Relaxed structures: TiSSe

In TiSSe, one S atom in 8 was replaced by Cl or Br. All runs used one cell of 24 atoms, in which the atoms and the lattice relaxed.

Cl substituting for S in TiSSe (P-3m1), 1 in 8, relaxed in r2SCAN+D3(BJ) (VASP):
{"group": "P3m1", "cell": {"a": 6.935, "c": 11.807}, "sites": [["Cl", "1a", 0, 0, 0.1218], ["S", "1c", "2/3", "1/3", 0.8774], ["S", "3d", 0.1649, 0.3298, 0.8832], ["S", "3d", 0.5008, 0.0015, 0.1161], ["Se", "1a", 0, 0, 0.6323], ["Se", "1c", "2/3", "1/3", 0.3699], ["Se", "3d", 0, 0.5, 0.6324], ["Se", "3d", 0.167, 0.3339, 0.3701], ["Ti", "1b", "1/3", "2/3", 0.5015], ["Ti", "1b", "1/3", "2/3", 0.9962], ["Ti", "3d", 0.3333, 0.1667, 0.5012], ["Ti", "3d", 0.3463, 0.1732, 0.9973]]}

Cl substituting for S in TiSSe (P-3m1), 1 in 8, relaxed in rev-vdW-DF2 (VASP):
{"group": "P3m1", "cell": {"a": 6.894, "c": 11.799}, "sites": [["Cl", "1a", 0, 0, 0.1227], ["S", "1c", "2/3", "1/3", 0.8753], ["S", "3d", 0.165, 0.3301, 0.8807], ["S", "3d", 0.5008, 0.0015, 0.1178], ["Se", "1a", 0, 0, 0.6355], ["Se", "1c", "2/3", "1/3", 0.3674], ["Se", "3d", 0.1671, 0.3341, 0.3677], ["Se", "3d", 0.5, 0, 0.6356], ["Ti", "1b", "1/3", "2/3", 0.502], ["Ti", "1b", "1/3", "2/3", 0.9962], ["Ti", "3d", 0.3333, 0.1666, 0.5016], ["Ti", "3d", 0.3459, 0.173, 0.9969]]}

Br substituting for S in TiSSe (P-3m1), 1 in 8, relaxed in r2SCAN+D3(BJ) (VASP):
{"group": "P3m1", "cell": {"a": 6.954, "c": 11.894}, "sites": [["Br", "1a", 0, 0, 0.1317], ["S", "1c", "2/3", "1/3", 0.8745], ["S", "3d", 0.1647, 0.3294, 0.8821], ["S", "3d", 0.5008, 0.0016, 0.1123], ["Se", "1a", 0, 0, 0.6323], ["Se", "1c", "2/3", "1/3", 0.3721], ["Se", "3d", 0.1676, 0.3351, 0.3732], ["Se", "3d", 0.5002, 0.0005, 0.6329], ["Ti", "1b", "1/3", "2/3", 0.5041], ["Ti", "1b", "1/3", "2/3", 0.9935], ["Ti", "3d", 0.3334, 0.1667, 0.5026], ["Ti", "3d", 0.3486, 0.1743, 0.9942]]}

Br substituting for S in TiSSe (P-3m1), 1 in 8, relaxed in rev-vdW-DF2 (VASP):
{"group": "P3m1", "cell": {"a": 6.917, "c": 11.88}, "sites": [["Br", "1a", 0, 0, 0.1327], ["S", "1c", "2/3", "1/3", 0.8724], ["S", "3d", 0.1648, 0.3295, 0.8796], ["S", "3d", 0.5008, 0.0015, 0.1138], ["Se", "1a", 0, 0, 0.6354], ["Se", "1c", "2/3", "1/3", 0.3698], ["Se", "3d", 0.1677, 0.3355, 0.371], ["Se", "3d", 0.5003, 0.0006, 0.636], ["Ti", "1b", "1/3", "2/3", 0.5047], ["Ti", "1b", "1/3", "2/3", 0.9934], ["Ti", "3d", 0.3333, 0.1666, 0.503], ["Ti", "3d", 0.3483, 0.1741, 0.9937]]}
